Crystal record: PdPtNi6B4 (Amm2)

This crystal was built from PdNi3B2 (Fmm2; itself made from Ni2B by substitution) by replacing 50% of the Pd by Pt in an ordered pattern.

How was it computed?
r2SCAN: meta-GGA DFT (VASP), gave the structure
HSE06: hybrid DFT (VASP), at the r2SCAN geometry
PBEsol: plane-wave DFT (VASP), relaxed for itself
PET-OMat-S: machine-learned potential, relaxed for itself

Computing times, on virtual CPUs of a shared Intel Xeon server
Method | k-points | One run
r2SCAN (VASP) | 7×6×6 | not given
r2SCAN (GPAW) | 7×6×6 | 6 min on 8 CPUs
PBEsol (VASP) | 7×6×6 | not given
MS-B86bl (VASP) | 7×6×6 | not given
TPSS (VASP) | 7×6×6 | not given
HSE06 (VASP) | 8×6×6 | not given
PET-OMat-S | n/a | under 1 s on 1 CPU
One run is the wall time to compute the 12-atom cell from scratch, at fixed geometry with those k-points, plus any analysis of its bands, orbitals and charges, which differs between methods. HSE06 (VASP) takes its exact exchange from every second k-point along each axis.

The properties listed below are for a state with no moment on Ni. HSE06 tends to make a metal's bands too wide and its moments too large, so a GGA is often nearer to measurement. The density of states is a broadened average over interpolated bands, and can be 20% or more from the value at the Fermi level itself. The k-mesh alone can make changes of about 3% in the density of states, so its trend here is hardly resolved.

What does the calculation predict?
Property | r2SCAN | HSE06 | PBEsol | PET-OMat-S
Formation energy (eV/atom) | −0.193 | n/a | −0.259 | −0.191
Volume per atom (Å³) | 9.47 | n/a | 9.38 | 9.67
Density of states within 0.4 eV of E_F (states/eV per atom) | 0.57 | 0.33 | 0.60 | n/a

It has no band gap in r2SCAN, and the states at the Fermi level are mainly Ni d. It has none in HSE06 either.

What is known of its stability?
At 0 K, PET-OMat-S finds it unstable, with imaginary vibration at the zone centre (down to 74i cm⁻¹).

Where are the atoms?
data_PdPtNi6B4
_symmetry_space_group_name_H-M 'Amm2'
_symmetry_Int_Tables_number 38
_cell_length_a 4.41
_cell_length_b 7.193
_cell_length_c 7.169
_cell_angle_alpha 90
_cell_angle_beta 90
_cell_angle_gamma 90
loop_
_atom_site_label
_atom_site_fract_x
_atom_site_fract_y
_atom_site_fract_z
B1 0.2507 0.2499 0.2571
Ni1 0.5 0.3277 0.0007
Ni2 0 0.3275 0.497
Ni3 0.5 0 0.8242
Ni4 0 0 0.3227
Pt1 0.5 0 0.1657
Pd1 0 0 0.6637